Relaxed structures: MgCdSSe

Films of MgCdSSe with (100) faces were cut to different thicknesses. Each has the bulk's composition, and bare surfaces. Indices refer to the conventional cell of the ordered crystal (Pmn21). The in-plane lattice was held at the bulk's, and all atoms relaxed.

The (100) surface of MgCdSSe (Pmn21), 4.2 Å film, relaxed in HSE06:
8
Lattice="7.2839 0 0 0 6.7605 0 0 0 15.0801" pbc="T T F"
Se 4.229 2.46 6.185
S 6.769 5.757 6.518
Mg 6.301 3.517 7.126
Cd 4.676 0.124 7.181
Cd 2.608 3.504 7.899
Mg 0.983 0.137 7.955
S 0.515 2.377 8.562
Se 3.055 5.841 8.895

The (100) surface of MgCdSSe (Pmn21), 4.2 Å film, relaxed in PBEsol:
8
Lattice="7.211 0 0 0 6.7303 0 0 0 15.0801" pbc="T T F"
Se 4.167 2.432 6.178
S 6.704 5.738 6.479
Cd 4.639 0.123 7.196
Mg 6.219 3.512 7.154
Mg 0.992 0.147 7.926
Cd 2.572 3.489 7.884
S 0.507 2.373 8.601
Se 3.044 5.797 8.902

The (100) surface of MgCdSSe (Pmn21), 4.2 Å film, relaxed in r2SCAN:
8
Lattice="7.2828 0 0 0 6.7515 0 0 0 15.0801" pbc="T T F"
Se 4.22 2.456 6.178
S 6.777 5.748 6.515
Mg 6.29 3.512 7.126
Cd 4.683 0.126 7.187
Cd 2.6 3.502 7.893
Mg 0.992 0.136 7.954
S 0.506 2.373 8.565
Se 3.063 5.832 8.902

The (100) surface of MgCdSSe (Pmn21), 6.2 Å film, relaxed in HSE06:
12
Lattice="7.2839 0 0 0 6.7605 0 0 0 17.1601" pbc="T T F"
Se 4.168 2.587 6.257
S 6.874 5.828 6.503
Cd 4.691 0.139 6.794
Mg 6.413 3.536 6.871
S 0.482 2.432 8.58
Cd 3.013 3.173 8.58
Se 3.036 5.879 8.58
Mg 0.567 6.671 8.58
Mg 6.413 3.536 10.289
Cd 4.691 0.139 10.366
S 6.874 5.828 10.657
Se 4.168 2.587 10.903

The (100) surface of MgCdSSe (Pmn21), 6.2 Å film, relaxed in PBEsol:
12
Lattice="7.211 0 0 0 6.7303 0 0 0 17.1601" pbc="T T F"
Se 4.087 2.562 6.257
S 6.827 5.814 6.484
Cd 4.672 0.155 6.841
Mg 6.325 3.529 6.883
S 0.482 2.422 8.58
Cd 2.989 3.139 8.58
Se 3.022 5.826 8.58
Mg 0.564 6.638 8.58
Cd 4.672 0.155 10.32
Mg 6.325 3.529 10.277
S 6.827 5.814 10.676
Se 4.087 2.562 10.903

The (100) surface of MgCdSSe (Pmn21), 6.2 Å film, relaxed in r2SCAN:
12
Lattice="7.2828 0 0 0 6.7515 0 0 0 17.1601" pbc="T T F"
Se 4.161 2.585 6.254
S 6.878 5.823 6.502
Cd 4.696 0.143 6.812
Mg 6.41 3.53 6.866
S 0.478 2.427 8.58
Cd 3.013 3.159 8.58
Se 3.029 5.866 8.58
Mg 0.57 6.663 8.58
Cd 4.696 0.143 10.348
Mg 6.41 3.53 10.294
S 6.878 5.823 10.658
Se 4.161 2.585 10.906

The (100) surface of MgCdSSe (Pmn21), 8.3 Å film, relaxed in HSE06:
16
Lattice="7.2839 0 0 0 6.7605 0 0 0 19.2402" pbc="T T F"
Se 4.148 2.588 6.151
S 6.771 5.834 6.541
Cd 4.618 0.189 6.907
Mg 6.292 3.569 7.02
Cd 2.906 3.24 8.361
Mg 0.524 6.711 8.524
S 0.466 2.443 8.602
Se 2.979 5.904 8.668
Se 4.305 2.524 10.572
S 6.818 5.823 10.638
Mg 6.76 3.331 10.717
Cd 4.378 6.62 10.879
Mg 0.992 0.188 12.22
Cd 2.666 3.569 12.333
S 0.513 2.453 12.699
Se 3.136 5.968 13.089

The (100) surface of MgCdSSe (Pmn21), 8.3 Å film, relaxed in PBEsol:
16
Lattice="7.211 0 0 0 6.7303 0 0 0 19.2402" pbc="T T F"
Se 4.061 2.564 6.159
S 6.701 5.816 6.518
Cd 4.585 0.208 6.963
Mg 6.179 3.57 7.068
Cd 2.868 3.216 8.371
Mg 0.514 6.677 8.513
S 0.457 2.43 8.616
Se 2.959 5.859 8.688
Se 4.252 2.494 10.552
S 6.754 5.795 10.625
Mg 6.697 3.312 10.727
Cd 4.343 6.581 10.869
Mg 1.032 0.205 12.172
Cd 2.626 3.573 12.278
S 0.51 2.451 12.723
Se 3.15 5.93 13.082

The (100) surface of MgCdSSe (Pmn21), 8.3 Å film, relaxed in r2SCAN:
16
Lattice="7.2828 0 0 0 6.7515 0 0 0 19.2402" pbc="T T F"
Se 4.14 2.585 6.146
S 6.771 5.829 6.542
Cd 4.621 0.195 6.931
Mg 6.285 3.563 7.015
Cd 2.904 3.229 8.361
Mg 0.524 6.702 8.527
S 0.462 2.438 8.599
Se 2.974 5.893 8.676
Se 4.309 2.517 10.564
S 6.821 5.814 10.641
Mg 6.759 3.326 10.714
Cd 4.378 6.605 10.879
Mg 0.997 0.188 12.225
Cd 2.662 3.571 12.31
S 0.512 2.454 12.698
Se 3.143 5.961 13.094
